Relaxed structures: BaZn2AlGe

In BaZn2AlGe, a fraction x of the Zn atoms was replaced by Hg. Every composition used one cell of 10 atoms with 4 of these sites, and the atoms and the lattice relaxed.

BaZn2AlGe (C2), relaxed in r2SCAN (VASP):
{"group": "C2", "cell": {"a": 6.218, "b": 11.291, "c": 4.339, "beta": 134.23}, "sites": [["Al", "2b", 0, 0.7523, 0.5], ["Ba", "2a", 0, 0.0003, 0], ["Ge", "2a", 0, 0.6167, 0], ["Zn", "2a", 0, 0.3775, 0], ["Zn", "2b", 0, 0.253, 0.5]]}

BaZn2AlGe (C2), relaxed in PBEsol (VASP):
{"group": "C2", "cell": {"a": 6.169, "b": 11.099, "c": 4.314, "beta": 134.36}, "sites": [["Al", "2b", 0, 0.2473, 0.5], ["Ba", "2a", 0, 0.9987, 0], ["Ge", "2a", 0, 0.3853, 0], ["Zn", "2a", 0, 0.6213, 0], ["Zn", "2b", 0, 0.7477, 0.5]]}

Ba2Zn3HgAl2Ge2 (C2), relaxed in PBEsol (VASP):
{"group": "C2", "cell": {"a": 6.24, "b": 11.243, "c": 6.242, "beta": 91.19}, "sites": [["Al", "4c", 0.2388, 0.252, 0.7627], ["Ba", "2a", 0, 0.0002, 0], ["Ba", "2b", 0, 0.5089, 0.5], ["Ge", "2a", 0, 0.6149, 0], ["Ge", "2b", 0, 0.1195, 0.5], ["Hg", "2b", 0, 0.8703, 0.5], ["Zn", "2a", 0, 0.3846, 0], ["Zn", "4c", 0.2345, 0.2486, 0.2328]]}

BaZnHgAlGe (C2), relaxed in r2SCAN (VASP):
{"group": "C2", "cell": {"a": 6.352, "b": 11.627, "c": 4.431, "beta": 134.22}, "sites": [["Al", "2b", 0, 0.249, 0.5], ["Ba", "2a", 0, 0.9946, 0], ["Ge", "2a", 0, 0.3781, 0], ["Hg", "2a", 0, 0.6231, 0], ["Zn", "2b", 0, 0.7555, 0.5]]}

BaZnHgAlGe (started in C2), relaxed in PBEsol (VASP):
{"group": "Imm2", "cell": {"a": 4.403, "b": 4.504, "c": 11.459}, "sites": [["Al", "2b", 0, 0.5, 0.2507], ["Ba", "2a", 0, 0, 0.0078], ["Ge", "2a", 0, 0, 0.6196], ["Hg", "2a", 0, 0, 0.3781], ["Zn", "2b", 0, 0.5, 0.7435]]}

Ba2ZnHg3Al2Ge2 (C2), relaxed in PBEsol (VASP):
{"group": "C2", "cell": {"a": 6.38, "b": 11.593, "c": 6.383, "beta": 91.07}, "sites": [["Al", "2a", 0, 0.0009, 0], ["Al", "2b", 0, 0.4996, 0.5], ["Ba", "4c", 0.2459, 0.756, 0.7578], ["Ge", "4c", 0.2441, 0.8678, 0.2604], ["Hg", "2a", 0, 0.499, 0], ["Hg", "4c", 0.2326, 0.1324, 0.7302], ["Zn", "2b", 0, 0.9876, 0.5]]}

BaHg2AlGe (C2), relaxed in r2SCAN (VASP):
{"group": "C2", "cell": {"a": 6.563, "b": 11.826, "c": 4.579, "beta": 134.18}, "sites": [["Al", "2b", 0, 0.2505, 0.5], ["Ba", "2a", 0, 0.9989, 0], ["Ge", "2a", 0, 0.3812, 0], ["Hg", "2a", 0, 0.613, 0], ["Hg", "2b", 0, 0.7566, 0.5]]}

BaHg2AlGe (C2), relaxed in PBEsol (VASP):
{"group": "C2", "cell": {"a": 6.468, "b": 11.738, "c": 4.545, "beta": 134.57}, "sites": [["Al", "2b", 0, 0.2502, 0.5], ["Ba", "2a", 0, 0.9964, 0], ["Ge", "2a", 0, 0.3834, 0], ["Hg", "2a", 0, 0.6132, 0], ["Hg", "2b", 0, 0.757, 0.5]]}
